Computed properties of Ba2PtCuSb2 (P-6m2)

This crystal was built from Ba2PdNiSb2 (P-6m2) by replacing Pd by Pt, then replacing Ni by Cu.

We optimised the atoms and lattice with plane-wave PBEsol in our DFT code, keeping the symmetry. For comparison we relaxed it with the hybrid HSE06 (our DFT code), the machine-learned potential MACE-MPA-0 and r2SCAN (our DFT code).

Computing times, on virtual CPUs of a shared AMD EPYC server
Method | k-points | One run
PBEsol (our DFT code) | 10×10×4 | 50 s on 1 CPU
r2SCAN (our DFT code) | 10×10×4 | 46 s on 1 CPU
OFR2 (VASP) | 10×10×4 | not given
HSEsol (our DFT code) | 8×8×3 | 63 s on 4 CPUs
HSE06 (our DFT code) | 8×8×3 | 61 s on 4 CPUs
MACE-MPA-0 | n/a | under 1 s on 1 CPU
One run is the wall time to compute the 6-atom cell from scratch, at fixed geometry with those k-points, plus any analysis of its bands, orbitals and charges, which differs between methods.

HSE06 tends to make a metal's bands too wide and its moments too large, so a GGA is often nearer to measurement. The density of states is a broadened average over interpolated bands, and can be 20% or more from the value at the Fermi level itself.

The crystal is hexagonal (P-6m2). Its primitive cell in POSCAR format:
Ba2PtCuSb2
1.0
-2.2635 3.9205 0
-2.2635 -3.9205 0
0 0 9.6492
Cu Pt Sb Ba
1 1 2 2
Direct
0.3333 0.6667 0
0.6667 0.3333 0.5
0.3333 0.6667 0.5
0.6667 0.3333 0
0 0 0.2531
0 0 0.7469

Property | PBEsol | HSE06 | MACE-MPA-0 | r2SCAN
Formation energy (eV/atom) | −0.821 | −0.992 | −0.827 | −0.974
Volume per atom (Å³) | 28.54 | 29.66 | 29.84 | 29.65
Bulk modulus (GPa) | 58 | 54 | 49 | 56
Density of states at E_F (states/eV per atom) | 0.46 | 0.29 | n/a | 0.41
Shear modulus (GPa) | 28 | 27 | 26 | 28
Debye temperature from elasticity (K) | 209 | 208 | 203 | 212
Highest phonon at Γ (cm⁻¹) | 189 | 178 | 156 | 181

It has no band gap in PBEsol, and the states at the Fermi level are mainly Sb p and Pt d. It has none in HSEsol or HSE06 either.

At 0 K, PBEsol finds no imaginary vibration at the zone centre.